TaWCo4 (P-6m2)

The starting structure is that of TaCo2 (P6_3/mmc), with half of the Ta replaced by W in one ordered arrangement.

We optimised the atoms and lattice with plane-wave PBEsol in VASP, keeping the symmetry. For comparison we relaxed it with the machine-learned potential PET-OMat-S.

Computing times, on virtual CPUs of a shared Intel Xeon server
Method | k-points | One run
PBEsol (VASP) | 8×8×4 | not given
r2SCAN (GPAW) | 8×8×4 | 5.3 min on 6 CPUs
PET-OMat-S | n/a | under 1 s on 1 CPU
One run is the wall time to compute the 12-atom cell from scratch, at fixed geometry with those k-points, plus any analysis of its bands, orbitals and charges, which differs between methods.

The properties listed below are for a state with no moment on Co. The density of states is a broadened average over interpolated bands, and can be 20% or more from the value at the Fermi level itself.

Hexagonal, P-6m2 (No. 187), with a = 4.655 Å, c = 7.598 Å
Co 3k (0.1672, 0.3344, 1/2), 3j (0.3372, 0.1686, 0), 2g (0, 0, 0.249)
Ta 2h (1/3, 2/3, 0.188)
W 2i (2/3, 1/3, 0.322)

At 0 K, PET-OMat-S finds no imaginary vibration in a supercell of 48 atoms.

Property | PBEsol | PET-OMat-S
Formation energy (eV/atom) | −0.150 | −0.105
Bulk modulus (GPa) | n/a | 224
Density of states within 0.4 eV of E_F (states/eV per atom) | 1.46 | n/a